GdNiO2 (R-3m)

The starting structure is a calculated one from the Alexandria database (agm002297716).

VASP relaxed the cell in PBEsol, with PBE PAW potentials (O, Ni, Gd), a 520 eV cutoff, Gaussian smearing of 0.1 eV. That geometry also served for MGGAC (VASP). A copy was also relaxed with the machine-learned potential MACE-MPA-0.

Computing times, on virtual CPUs of a shared Intel Xeon server
Method | k-points | One run
PBEsol (VASP) | 12×12×12 | not given
MGGAC (VASP) | 12×12×12 | not given
HSE06 (VASP) | 7×7×7 | not given
MACE-MPA-0 | n/a | under 1 s on 1 CPU
PBEsol+DMFT (w2dynamics) | 14×14×14 | 12 min on 8 CPUs
One run is the wall time to compute the 4-atom cell from scratch, at fixed geometry with those k-points, plus any analysis of its bands, orbitals and charges, which differs between methods. DMFT's k-points and times are for primitive cells, which can have fewer atoms, and one run covers its bands and all the iterations of its loop.

A machine-learned potential finds that this structure, once disturbed, distorts and gains at least 11 meV per atom. PBEsol often misses the gap of magnetic compounds like this one. PBEsol: Without U the 4f levels lie too near the Fermi level. MGGAC: Without U the 4f levels lie too near the Fermi level. MGGAC is a meta-GGA whose exchange comes from a model hole and depends on the kinetic energy density alone. The density of states is a broadened average over interpolated bands, and can be 20% or more from the value at the Fermi level itself. Bulk GdNiO2 was computed with one antiparallel order, which can lower its symmetry. At its relaxed geometry under PBEsol, the parallel order ends about 30 meV per magnetic atom higher, and no other order was tried.

data_GdNiO2
_symmetry_space_group_name_H-M 'R-3m'
_symmetry_Int_Tables_number 166
_cell_length_a 3.623
_cell_length_b 3.623
_cell_length_c 16.427
_cell_angle_alpha 90
_cell_angle_beta 90
_cell_angle_gamma 120
loop_
_atom_site_label
_atom_site_fract_x
_atom_site_fract_y
_atom_site_fract_z
O1 0 0 0.3924
Ni1 0 0 0.5
Gd1 0 0 0

Property | Method and value
Formation energy (eV/atom) | PBEsol gives −2.202
Spin moment per atom (μB) | PBEsol gives 1.50, MGGAC gives 1.50
Volume per atom (Å³) | PBEsol gives 15.56, MACE-MPA-0 gives 17.13
Bulk modulus (GPa) | MACE-MPA-0 gives 114
Density of states at E_F (states/eV per atom) | PBEsol gives 1.26, MGGAC gives 1.11

It has no band gap in PBEsol, and the states at the Fermi level are mainly Ni d. Dynamical mean-field theory (PBEsol+DMFT in w2dynamics; U = 8.9 eV and J = 0.93 eV on Ni d; a static U of 8 eV on O p; no 4f states) describes the paramagnet at 600 K. Such results depend on U and J, and a gap is typically 0.6 eV off. The paramagnet is an insulator, whose states are 70% Ni d just below the gap and 96% just above. It has a gap of about 1.8 eV and unscreened d moments of up to 1.0 μB.

At 0 K, MACE-MPA-0 finds it unstable, with imaginary vibration in a supercell of 32 atoms (down to 39i cm⁻¹).